Relaxed structures: Sr2MnCoO6

Biaxial strain was applied to Sr2MnCoO6 in the (100) plane. Positive strain is tensile. The atoms and the rest of the lattice relaxed, so that the only stress is the imposed one.

Sr2MnCoO6 (P4/mmm), spin-polarized, unstable to distortion according to a learned potential, relaxed in LDA (VASP):
{"group": "P4/mmm", "cell": {"a": 3.715, "c": 7.552}, "sites": [["Co", "1c", 0.5, 0.5, 0], ["Mn", "1d", 0.5, 0.5, 0.5], ["O", "2e", 0, 0.5, 0.5], ["O", "2f", 0, 0.5, 0], ["O", "2h", 0.5, 0.5, 0.2533], ["Sr", "2g", 0, 0, 0.247]]}

Sr2MnCoO6 (P4/mmm), -0.8% biaxial strain in the (100) plane, spin-polarized, relaxed in LDA (VASP):
{"group": "Pmmm", "cell": {"a": 3.685, "b": 3.743, "c": 7.492}, "sites": [["Co", "1f", 0.5, 0.5, 0], ["Mn", "1h", 0.5, 0.5, 0.5], ["O", "1b", 0.5, 0, 0], ["O", "1d", 0.5, 0, 0.5], ["O", "1e", 0, 0.5, 0], ["O", "1g", 0, 0.5, 0.5], ["O", "2t", 0.5, 0.5, 0.2529], ["Sr", "2q", 0, 0, 0.247]]}

Sr2MnCoO6 (P4/mmm), -1.6% biaxial strain in the (100) plane, spin-polarized, relaxed in LDA (VASP):
{"group": "Pmmm", "cell": {"a": 3.655, "b": 3.772, "c": 7.431}, "sites": [["Co", "1f", 0.5, 0.5, 0], ["Mn", "1h", 0.5, 0.5, 0.5], ["O", "1b", 0.5, 0, 0], ["O", "1d", 0.5, 0, 0.5], ["O", "1e", 0, 0.5, 0], ["O", "1g", 0, 0.5, 0.5], ["O", "2t", 0.5, 0.5, 0.2525], ["Sr", "2q", 0, 0, 0.2468]]}

Sr2MnCoO6 (P4/mmm), -2.4% biaxial strain in the (100) plane, spin-polarized, relaxed in LDA (VASP):
{"group": "Pmmm", "cell": {"a": 3.626, "b": 3.802, "c": 7.371}, "sites": [["Co", "1f", 0.5, 0.5, 0], ["Mn", "1h", 0.5, 0.5, 0.5], ["O", "1b", 0.5, 0, 0], ["O", "1d", 0.5, 0, 0.5], ["O", "1e", 0, 0.5, 0], ["O", "1g", 0, 0.5, 0.5], ["O", "2t", 0.5, 0.5, 0.252], ["Sr", "2q", 0, 0, 0.2464]]}

Sr2MnCoO6 (P4/mmm), -2.4% biaxial strain in the (100) plane, other dimensions held, spin-polarized, relaxed in LDA (VASP):
{"group": "Pmmm", "cell": {"a": 3.626, "b": 3.715, "c": 7.371}, "sites": [["Co", "1f", 0.5, 0.5, 0], ["Mn", "1h", 0.5, 0.5, 0.5], ["O", "1b", 0.5, 0, 0], ["O", "1d", 0.5, 0, 0.5], ["O", "1e", 0, 0.5, 0], ["O", "1g", 0, 0.5, 0.5], ["O", "2t", 0.5, 0.5, 0.2521], ["Sr", "2q", 0, 0, 0.2467]]}
